Relaxed structures: PtAgCuAl

In PtAgCuAl, every Pt atom was replaced by Co or Ni. Each began in the structure of PtAgCuAl, and the atoms and the lattice relaxed within its symmetry.

PtAgCuAl (Pmmm), unstable to distortion according to a learned potential, relaxed in OFR2 (VASP):
{"group": "Pmmm", "cell": {"a": 3.597, "b": 3.85, "c": 4.103}, "sites": [["Ag", "1d", 0.5, 0, 0.5], ["Al", "1a", 0, 0, 0], ["Cu", "1g", 0, 0.5, 0.5], ["Pt", "1f", 0.5, 0.5, 0]]}

CoAgCuAl (Pmmm), relaxed in PBEsol (VASP):
{"group": "Pmmm", "cell": {"a": 3.609, "b": 3.614, "c": 3.931}, "sites": [["Ag", "1d", 0.5, 0, 0.5], ["Al", "1a", 0, 0, 0], ["Co", "1f", 0.5, 0.5, 0], ["Cu", "1g", 0, 0.5, 0.5]]}

CoAgCuAl (Pmmm), relaxed in OFR2 (VASP):
{"group": "Pmmm", "cell": {"a": 3.606, "b": 3.61, "c": 3.931}, "sites": [["Ag", "1g", 0, 0.5, 0.5], ["Al", "1a", 0, 0, 0], ["Co", "1f", 0.5, 0.5, 0], ["Cu", "1d", 0.5, 0, 0.5]]}

NiAgCuAl (Pmmm), relaxed in OFR2 (VASP):
{"group": "Pmmm", "cell": {"a": 3.532, "b": 3.762, "c": 3.9}, "sites": [["Ag", "1g", 0, 0.5, 0.5], ["Al", "1a", 0, 0, 0], ["Cu", "1d", 0.5, 0, 0.5], ["Ni", "1f", 0.5, 0.5, 0]]}

CoAgCuAl (Pmmm), held on the lattice of PtAgCuAl, spin-polarized, relaxed in r2SCAN (VASP):
{"group": "Pmmm", "cell": {"a": 3.592, "b": 3.868, "c": 4.148}, "sites": [["Ag", "1d", 0.5, 0, 0.5], ["Al", "1a", 0, 0, 0], ["Co", "1f", 0.5, 0.5, 0], ["Cu", "1g", 0, 0.5, 0.5]]}

CoAgCuAl (Pmmm), held on the lattice of PtAgCuAl, spin-polarized, relaxed in PBEsol (VASP):
{"group": "Pmmm", "cell": {"a": 3.595, "b": 3.854, "c": 4.094}, "sites": [["Ag", "1d", 0.5, 0, 0.5], ["Al", "1a", 0, 0, 0], ["Co", "1f", 0.5, 0.5, 0], ["Cu", "1g", 0, 0.5, 0.5]]}
